Relaxed structures: Al4TeSe2S

Biaxial strain was applied to Al4TeSe2S in the (0001) plane. Positive strain is tensile. The atoms and the rest of the lattice relaxed, so that the only stress is the imposed one.

Al4TeSe2S (P3), -1% biaxial strain in the (0001) plane, relaxed in PBE+D3(BJ) (VASP):
{"group": "P3", "cell": {"a": 6.452, "c": 16.535}, "sites": [["Al", "1a", 0, 0, 0.6693], ["Al", "1a", 0, 0, 0.8243], ["Al", "1b", "1/3", "2/3", 0.6698], ["Al", "1b", "1/3", "2/3", 0.8246], ["Al", "1c", "2/3", "1/3", 0.6709], ["Al", "1c", "2/3", "1/3", 0.8259], ["Al", "3d", 0.0057, 0.3738, 0.3322], ["Al", "3d", 0.0203, 0.3746, 0.1776], ["S", "1b", "1/3", "2/3", 0.1056], ["S", "1b", "1/3", "2/3", 0.4025], ["S", "1c", "2/3", "1/3", 0.3963], ["Se", "3d", 0.0016, 0.3333, 0.8961], ["Se", "3d", 0.335, 0.0008, 0.5989], ["Te", "1a", 0, 0, 0.1066], ["Te", "1a", 0, 0, 0.4027], ["Te", "1c", "2/3", "1/3", 0.0871]]}

Al4TeSe2S (P3), +1% biaxial strain in the (0001) plane, relaxed in PBE+D3(BJ) (VASP):
{"group": "P3", "cell": {"a": 6.582, "c": 16.368}, "sites": [["Al", "1a", 0, 0, 0.6689], ["Al", "1a", 0, 0, 0.8254], ["Al", "1b", "1/3", "2/3", 0.6694], ["Al", "1b", "1/3", "2/3", 0.8256], ["Al", "1c", "2/3", "1/3", 0.6701], ["Al", "1c", "2/3", "1/3", 0.8265], ["Al", "3d", 0.007, 0.3721, 0.3328], ["Al", "3d", 0.0234, 0.3725, 0.1766], ["S", "1b", "1/3", "2/3", 0.1057], ["S", "1b", "1/3", "2/3", 0.4019], ["S", "1c", "2/3", "1/3", 0.3937], ["Se", "3d", 0.0014, 0.3334, 0.8956], ["Se", "3d", 0.3348, 0.0007, 0.5999], ["Te", "1a", 0, 0, 0.1052], ["Te", "1a", 0, 0, 0.4032], ["Te", "1c", "2/3", "1/3", 0.0898]]}

Al4TeSe2S (P3), +2% biaxial strain in the (0001) plane, relaxed in PBE+D3(BJ) (VASP):
{"group": "P3", "cell": {"a": 6.647, "c": 16.281}, "sites": [["Al", "1a", 0, 0, 0.6686], ["Al", "1a", 0, 0, 0.8259], ["Al", "1b", "1/3", "2/3", 0.669], ["Al", "1b", "1/3", "2/3", 0.826], ["Al", "1c", "2/3", "1/3", 0.6698], ["Al", "1c", "2/3", "1/3", 0.827], ["Al", "3d", 0.0073, 0.3714, 0.3332], ["Al", "3d", 0.0245, 0.3718, 0.1762], ["S", "1b", "1/3", "2/3", 0.1058], ["S", "1b", "1/3", "2/3", 0.4016], ["S", "1c", "2/3", "1/3", 0.3928], ["Se", "3d", 0.0014, 0.3335, 0.8952], ["Se", "3d", 0.3348, 0.0007, 0.6002], ["Te", "1a", 0, 0, 0.1048], ["Te", "1a", 0, 0, 0.4033], ["Te", "1c", "2/3", "1/3", 0.0908]]}

Al4TeSe2S (P3), +2% biaxial strain in the (0001) plane, other dimensions held, relaxed in PBE+D3(BJ) (VASP):
{"group": "P3", "cell": {"a": 6.647, "c": 16.456}, "sites": [["Al", "1a", 0, 0, 0.6694], ["Al", "1a", 0, 0, 0.8253], ["Al", "1b", "1/3", "2/3", 0.6698], ["Al", "1b", "1/3", "2/3", 0.8254], ["Al", "1c", "2/3", "1/3", 0.6705], ["Al", "1c", "2/3", "1/3", 0.8262], ["Al", "3d", 0.0067, 0.3703, 0.3324], ["Al", "3d", 0.0235, 0.3707, 0.1768], ["S", "1b", "1/3", "2/3", 0.1078], ["S", "1b", "1/3", "2/3", 0.3996], ["S", "1c", "2/3", "1/3", 0.3915], ["Se", "3d", 0.0011, 0.3334, 0.8941], ["Se", "3d", 0.3346, 0.0006, 0.6016], ["Te", "1a", 0, 0, 0.1055], ["Te", "1a", 0, 0, 0.4027], ["Te", "1c", "2/3", "1/3", 0.0917]]}
